Relaxed structures: Hg3Se2Te

Films of Hg3Se2Te with (010) faces were cut to different thicknesses. Each has the bulk's composition, and bare surfaces. Indices refer to the conventional cell of the ordered crystal (Imm2). On the cubic axes of the simpler crystal in which Se and Te aren't told apart, (010) is of the type {110}. The in-plane lattice was held at the bulk's, and all atoms relaxed.

The (010) surface of Hg3Se2Te (Imm2), 6.8 Å film, relaxed in PBE (VASP):
6
Lattice="6.3853 0 0 0 4.5318 0 0 0 17.6889" pbc="T T F"
Se 1.579 2.266 6.425
Hg 0.32 0 6.981
Te 4.58 0 8.844
Hg 2.797 2.266 8.844
Hg 0.32 0 10.708
Se 1.579 2.266 11.263

The (010) surface of Hg3Se2Te (Imm2), 13.6 Å film, relaxed in PBE (VASP):
12
Lattice="6.3853 0 0 0 4.5318 0 0 0 24.4773" pbc="T T F"
Se 1.472 2.266 6.339
Hg 0.299 0 7.133
Hg 3.072 2.266 8.44
Te 4.659 0 9.052
Se 1.548 2.266 10.986
Hg 0.123 0 11.481
Hg 3.316 2.266 12.997
Se 4.741 0 13.491
Te 1.467 2.266 15.425
Hg 6.265 0 16.038
Hg 3.492 2.266 17.344
Se 4.665 0 18.138

The (010) surface of Hg3Se2Te (Imm2), 20.4 Å film, relaxed in PBE (VASP):
18
Lattice="6.3853 0 0 0 4.5318 0 0 0 31.2657" pbc="T T F"
Se 1.55 2.266 6.358
Hg 0.346 0 7.078
Hg 3.017 2.266 8.574
Te 4.688 0 8.981
Se 1.591 2.266 11.05
Hg 0.103 0 11.317
Hg 3.194 2.266 13.237
Se 4.739 0 13.371
Hg 6.248 0 15.633
Te 1.592 2.266 15.633
Se 4.739 0 17.895
Hg 3.194 2.266 18.029
Hg 0.103 0 19.949
Se 1.591 2.266 20.216
Te 4.688 0 22.285
Hg 3.017 2.266 22.692
Hg 0.346 0 24.188
Se 1.55 2.266 24.907
